Relaxed structures: HgZn3S4

In HgZn3S4, one S atom in 16 (site 3 of 4) was replaced by P, As or Se. All runs used one cell of 32 atoms, in which the atoms and the lattice relaxed.

HgZn3S4 (Pm), relaxed in r2SCAN:
{"group": "Pm", "cell": {"a": 6.409, "b": 3.875, "c": 6.777, "beta": 90.13}, "sites": [["Hg", "1b", 0.9918, 0.5, 0.1608], ["S", "1a", 0.1401, 0, 0.3559], ["S", "1a", 0.6327, 0, 0.6682], ["S", "1b", 0.1346, 0.5, 0.814], ["S", "1b", 0.5977, 0.5, 0.1647], ["Zn", "1a", 0.5017, 0, 0.3408], ["Zn", "1a", 0, 0, 0.6683], ["Zn", "1b", 0.5013, 0.5, 0.8273]]}

HgZn3S4 (Pm), relaxed in r2SCAN+D4:
{"group": "Pm", "cell": {"a": 6.387, "b": 3.858, "c": 6.751, "beta": 90.15}, "sites": [["Hg", "1b", 0.9913, 0.5, 0.1605], ["S", "1a", 0.1403, 0, 0.3561], ["S", "1a", 0.6329, 0, 0.6683], ["S", "1b", 0.135, 0.5, 0.814], ["S", "1b", 0.5974, 0.5, 0.1646], ["Zn", "1a", 0.5019, 0, 0.341], ["Zn", "1a", 0.9999, 0, 0.6684], ["Zn", "1b", 0.5014, 0.5, 0.8272]]}

P substituting for S (site 3 of 4) in HgZn3S4 (Pm), 1 in 16, relaxed in r2SCAN:
32
Lattice="-6.4263 0 6.765 6.4425 0 6.7802 -6.4344 7.7197 -0.0076" pbc="T T T"
S -5.534 5.79 1.261
S -2.359 3.854 2.24
Zn -0.06 0 2.251
Zn -3.195 0 4.398
S 0.951 0 4.353
Zn -3.201 3.845 4.444
S -5.528 3.857 4.36
S 0.906 3.862 4.367
Zn 3.268 0 4.475
S -2.581 5.769 5.645
Hg -6.498 1.937 5.71
S -2.585 1.927 5.664
Hg -0.068 1.903 5.666
S -9.02 5.793 5.656
Hg -6.502 5.817 5.659
Hg -0.063 5.783 5.717
Zn -3.184 1.936 7.945
Zn -9.618 5.784 7.938
S -5.526 1.93 8.034
S 0.861 1.941 8.018
Zn 3.232 1.872 7.961
S -5.574 5.779 8.01
Zn -3.202 5.847 7.953
S -2.336 0 9.02
Zn 0.023 0 9.027
P 4.089 0 9.023
Zn -6.434 3.852 9.01
S -2.35 3.866 9.013
Zn 0 3.868 9.017
S 0.9 0 11.163
Zn -3.193 3.874 11.217
S -2.573 1.951 12.418

P substituting for S (site 3 of 4) in HgZn3S4 (Pm), 1 in 16, relaxed in PBEsol:
32
Lattice="-6.3807 0 6.7128 6.395 0 6.7262 -6.3878 7.6734 -0.0067" pbc="T T T"
S -5.497 5.756 1.251
Zn -0.059 0 2.231
S -2.346 3.83 2.221
S 0.941 0 4.322
S -5.491 3.835 4.329
S 0.897 3.838 4.336
Zn -3.171 0 4.371
Zn 3.247 0 4.443
Zn -3.175 3.823 4.411
S -2.561 1.915 5.619
Hg -0.062 1.893 5.621
S -2.559 5.733 5.603
S -8.949 5.759 5.612
Hg -6.45 5.781 5.615
Hg -6.448 1.926 5.661
Hg -0.06 5.748 5.668
Zn -3.161 1.924 7.883
Zn 3.206 1.866 7.898
Zn -9.549 5.749 7.876
S -5.537 5.743 7.949
Zn -3.182 5.808 7.891
S -5.49 1.917 7.97
S 0.851 1.931 7.955
S -2.323 0 8.949
P 4.054 0 8.95
Zn -6.395 3.827 8.937
S -2.339 3.843 8.94
Zn -0.007 3.846 8.944
Zn 0.018 0 8.954
S 0.891 0 11.08
Zn -3.168 3.851 11.13
S -2.551 1.94 12.322

P substituting for S (site 3 of 4) in HgZn3S4 (Pm), 1 in 16, relaxed in r2SCAN+D4:
32
Lattice="-6.4026 0 6.7349 6.4236 0 6.7547 -6.4131 7.6858 -0.0099" pbc="T T T"
S -5.513 5.765 1.255
Zn -0.058 0 2.243
S -2.349 3.836 2.229
S 0.952 0 4.334
S -5.508 3.84 4.339
S 0.905 3.846 4.348
Zn -3.184 0 4.38
Zn -3.189 3.828 4.423
Zn 3.262 0 4.458
S -2.577 1.917 5.64
Hg -0.069 1.894 5.643
S -2.573 5.742 5.621
S -8.99 5.769 5.63
Hg -6.482 5.792 5.633
Hg -6.478 1.929 5.687
Hg -0.065 5.757 5.697
Zn -3.169 1.927 7.913
Zn 3.224 1.866 7.929
Zn -9.582 5.759 7.903
Zn -3.19 5.82 7.92
S -5.502 1.92 8
S 0.862 1.933 7.985
S -5.551 5.752 7.975
S -2.322 0 8.982
Zn 0.027 0 8.989
P 4.08 0 8.987
Zn -6.411 3.834 8.969
S -2.338 3.849 8.973
Zn 0.002 3.852 8.979
S 0.902 0 11.118
Zn -3.178 3.858 11.168
S -2.562 1.943 12.366

As substituting for S (site 3 of 4) in HgZn3S4 (Pm), 1 in 16, relaxed in r2SCAN:
32
Lattice="-6.437 0 6.7761 6.4633 0 6.801 -6.4502 7.7425 -0.0124" pbc="T T T"
S -5.531 5.798 1.256
S -2.361 3.862 2.245
Zn 0.028 0 2.265
S 0.976 0 4.383
S -5.542 3.867 4.363
Zn -3.216 3.851 4.447
S 0.909 3.876 4.375
Zn -3.234 0 4.486
Zn 3.292 0 4.495
S -2.578 5.775 5.641
Hg -6.506 1.949 5.725
S -2.589 1.941 5.687
Hg -0.069 1.911 5.663
S -9.039 5.801 5.674
Hg -6.519 5.832 5.651
Hg -0.056 5.794 5.738
Zn 3.205 1.934 7.936
Zn -3.245 5.808 7.924
S -5.518 1.945 8.045
Zn -3.173 1.942 7.972
S 0.847 1.953 8.029
Zn -9.623 5.8 7.96
S -5.603 5.79 8.017
S -2.329 0 9.043
Zn 0.037 0 9.048
As 4.113 0 9.049
Zn -6.442 3.858 9.029
S -2.348 3.881 9.034
Zn 0.008 3.884 9.042
S 0.893 0 11.197
Zn -3.202 3.891 11.236
S -2.565 1.967 12.43

As substituting for S (site 3 of 4) in HgZn3S4 (Pm), 1 in 16, relaxed in PBEsol:
32
Lattice="-6.3897 0 6.7241 6.4158 0 6.7488 -6.4027 7.6978 -0.0123" pbc="T T T"
S -5.493 5.765 1.243
Zn 0.03 0 2.246
S -2.348 3.84 2.226
S -5.504 3.846 4.332
S 0.899 3.852 4.345
S 0.965 0 4.354
Zn -3.189 3.83 4.414
Zn -3.207 0 4.46
Zn 3.27 0 4.464
S -2.564 1.931 5.642
Hg -0.062 1.902 5.622
S -2.554 5.742 5.599
S -8.967 5.767 5.63
Hg -6.465 5.796 5.61
Hg -6.455 1.938 5.675
Hg -0.052 5.76 5.688
Zn -3.149 1.931 7.911
Zn 3.181 1.929 7.876
Zn -9.552 5.767 7.898
Zn -3.221 5.769 7.864
S -5.48 1.932 7.979
S 0.838 1.943 7.968
S -5.565 5.755 7.956
S -2.316 0 8.974
Zn 0.033 0 8.977
As 4.077 0 8.977
Zn -6.401 3.834 8.957
S -2.335 3.857 8.963
Zn 0.002 3.864 8.969
S 0.886 0 11.115
Zn -3.176 3.868 11.15
S -2.541 1.956 12.336

As substituting for S (site 3 of 4) in HgZn3S4 (Pm), 1 in 16, relaxed in r2SCAN+D4:
32
Lattice="-6.4142 0 6.7491 6.4433 0 6.7766 -6.4287 7.7058 -0.0138" pbc="T T T"
S -5.509 5.771 1.251
S -2.352 3.841 2.236
Zn 0.029 0 2.257
S -5.521 3.848 4.344
S 0.977 0 4.366
Zn -3.204 3.832 4.428
S 0.907 3.858 4.357
Zn -3.223 0 4.468
Zn 3.285 0 4.478
Hg -0.071 1.901 5.641
S -2.569 5.747 5.62
Hg -6.5 5.804 5.628
Hg -6.486 1.94 5.706
S -2.582 1.932 5.666
S -9.01 5.774 5.652
Hg -0.057 5.766 5.72
Zn -3.159 1.933 7.943
Zn 3.195 1.926 7.905
Zn -9.588 5.773 7.929
Zn -3.234 5.78 7.892
S -5.494 1.935 8.014
S 0.847 1.944 7.997
S -5.582 5.762 7.984
S -2.317 0 9.009
Zn 0.039 0 9.013
As 4.102 0 9.016
Zn -6.42 3.839 8.993
S -2.337 3.865 8.999
Zn 0.008 3.866 9.007
S 0.892 0 11.154
Zn -3.189 3.874 11.191
S -2.555 1.959 12.382

Se substituting for S (site 3 of 4) in HgZn3S4 (Pm), 1 in 16, relaxed in r2SCAN:
32
Lattice="-6.4252 0 6.787 6.4376 0 6.7987 -6.4314 7.7752 -0.0059" pbc="T T T"
S -5.538 5.819 1.258
Zn 0.096 0 2.254
S -2.358 3.894 2.253
S 0.935 0 4.394
S -5.531 3.881 4.369
S 0.9 3.894 4.375
Zn 3.252 0 4.489
Zn -3.211 3.877 4.464
Zn -3.24 0 4.552
Hg -0.06 1.944 5.676
Hg -6.486 1.95 5.712
S -2.586 1.952 5.688
S -9.017 5.823 5.682
Hg -6.491 5.831 5.67
S -2.582 5.812 5.653
Hg -0.055 5.825 5.718
Zn 3.194 2.008 7.927
Zn -3.238 5.767 7.921
Zn -3.181 1.944 7.976
S 0.85 1.953 8.044
Zn -9.612 5.831 7.97
S -5.582 5.822 8.038
S -5.532 1.957 8.051
Zn 0.023 0 9.046
Se 4.083 0 9.048
Zn -6.426 3.885 9.041
S -2.352 3.881 9.046
Zn 0.005 3.891 9.047
S -2.342 0 9.05
S 0.885 0 11.187
Zn -3.205 3.898 11.257
S -2.575 1.963 12.446

Se substituting for S (site 3 of 4) in HgZn3S4 (Pm), 1 in 16, relaxed in PBEsol:
32
Lattice="-6.3804 0 6.7384 6.3897 0 6.7472 -6.3851 7.728 -0.0044" pbc="T T T"
S -5.501 5.783 1.247
Zn 0.094 0 2.235
S -2.346 3.87 2.237
S -5.495 3.858 4.342
S 0.89 3.87 4.346
S 0.924 0 4.367
Zn -3.185 3.853 4.434
Zn -3.214 0 4.523
Zn 3.231 0 4.457
S -2.562 1.941 5.647
Hg -0.055 1.932 5.634
S -8.947 5.787 5.643
Hg -6.44 5.796 5.629
S -2.559 5.777 5.612
Hg -6.436 1.938 5.667
Hg -0.051 5.79 5.672
Zn -3.16 1.932 7.918
Zn 3.167 1.997 7.866
Zn -3.218 5.73 7.862
Zn -9.545 5.796 7.913
S -5.497 1.945 7.99
S 0.838 1.941 7.984
S -5.547 5.786 7.98
S -2.331 0 8.984
Zn 0.017 0 8.977
Se 4.047 0 8.98
Zn -6.386 3.86 8.974
S -2.341 3.858 8.98
Zn -0.001 3.868 8.978
S 0.874 0 11.108
Zn -3.181 3.875 11.177
S -2.554 1.951 12.354

Se substituting for S (site 3 of 4) in HgZn3S4 (Pm), 1 in 16, relaxed in r2SCAN+D4:
32
Lattice="-6.4022 0 6.7592 6.4169 0 6.7731 -6.4095 7.7419 -0.0069" pbc="T T T"
S -5.517 5.793 1.253
Zn 0.096 0 2.245
S -2.349 3.877 2.243
S 0.934 0 4.377
S -5.511 3.864 4.35
Zn -3.198 3.86 4.445
S 0.899 3.878 4.357
Zn -3.229 0 4.533
Zn 3.244 0 4.471
Hg -6.471 5.806 5.647
S -2.573 5.787 5.63
Hg -6.466 1.942 5.691
S -2.578 1.944 5.666
Hg -0.062 1.936 5.654
S -8.987 5.798 5.659
Hg -0.057 5.8 5.698
Zn -3.167 1.935 7.945
Zn 3.184 2 7.896
Zn -3.226 5.742 7.889
Zn -9.577 5.806 7.938
S -5.509 1.949 8.019
S 0.85 1.945 8.012
S -5.56 5.797 8.005
S -2.331 0 9.014
Zn 0.023 0 9.009
Se 4.072 0 9.013
Zn -6.404 3.868 9.004
S -2.341 3.865 9.01
Zn 0.005 3.874 9.011
S 0.884 0 11.142
Zn -3.191 3.882 11.211
S -2.566 1.955 12.396
